Crystal record: Na2MnSnO4 (Pmn21)

The starting structure is that of Li2CdGeO4 (Pmn21), with Cd replaced by Mn, Li replaced by Na, and Ge replaced by Sn.

VASP relaxed the atoms and the lattice in PBE+U, with PBE PAW potentials (O, Na_pv, Mn_pv, Sn_d), a 520 eV cutoff, Gaussian smearing of 0.05 eV, U = 3.9 eV on Mn d and 3×4×4 k-points along the computed cell's own vectors. r2SCAN was run once at that geometry, with no U, from the same starting spins. The spins are collinear and spin–orbit coupling is left out, so no moment has an orbital part. An atom's moment is the part within a sphere round it, so the atoms' moments needn't add up to the cell's. In a test, such moments on V to Ni lay typically 0.2 to 0.4 μB from measured ordered moments. In a test, a search of spin orders like the one below ended with antiparallel spins for three in four known antiferromagnets, and with parallel ones for seven in eight ferromagnets.

Computing times, on virtual CPUs of a shared Intel Xeon server
Method | k-points | Work | Runs | Total CPU time
PBE+U (VASP) | 3×4×4 | 1 cell of 16 atoms, relaxed | 3 | 25 min
r2SCAN (VASP) | 3×4×4 | 1 cell of 16 atoms, fixed geometry | 1 | 27 min
A total includes any relaxation, mostly from another method's geometry, and further runs for band edges, spin states, other properties or references, whose cells and meshes can differ.

The PBE+U formation energy is against the pure elements, each relaxed by the same method but with no U on Mn. It includes the fitted corrections of Wang et al. (2021) that the Materials Project uses: −0.687 eV for each O and −1.668 eV for each Mn. In a test on known compounds, such values lay typically 0.05 eV per atom from measured enthalpies, and over 0.18 in one case of ten. It doesn't show whether the crystal is stable against other compounds.

Property | Method and value
Net spin moment of the 16-atom cell | PBE+U gives 10.00 μB, r2SCAN gives 10.00 μB
Formation energy | PBE+U gives −1.960 eV/atom
Volume | PBE+U gives 15.76 Å³ per atom

In PBE+U the state given has parallel spins, and a gap at the computed k-points. Its spins started with sizes of 5 μB on Mn. The crystal was first relaxed from a start with parallel spins, and one other pattern of signs was then tried at that geometry. The first state is the one given. The other had antiparallel spins that cancel, and lay within 1 meV per atom of Mn of it, above or below. So small a difference leaves the true order open. The relaxation kept the symmetry of the atoms and their starting spins. Any distortions of under 0.02 Å were then averaged out.

The crystal is orthorhombic, Pmn21 (No. 31), with a = 6.925 Å, b = 6.435 Å, c = 5.658 Å. These and the sites are of the conventional cell, and the computed one has 16 atoms.

Element | Site | Position | Spin moment in PBE+U (μB) | Spin moment in r2SCAN (μB)
O | 2a | 0, 0.8730, 0.6231 | 0.02 | 0.04
O | 2a | 0, 0.1376, 0.1334 | 0.03 | 0.05
O | 4b | 0.2605, 0.6903, 0.0772 | 0.02 | 0.04
Na | 4b | 0.2483, 0.6640, 0.4938 | 0.00 | 0.00
Mn | 2a | 0, 0.8413, 0.9891 | 4.57 | 4.46
Sn | 2a | 0, 0.1559, 0.4843 | 0.03 | 0.03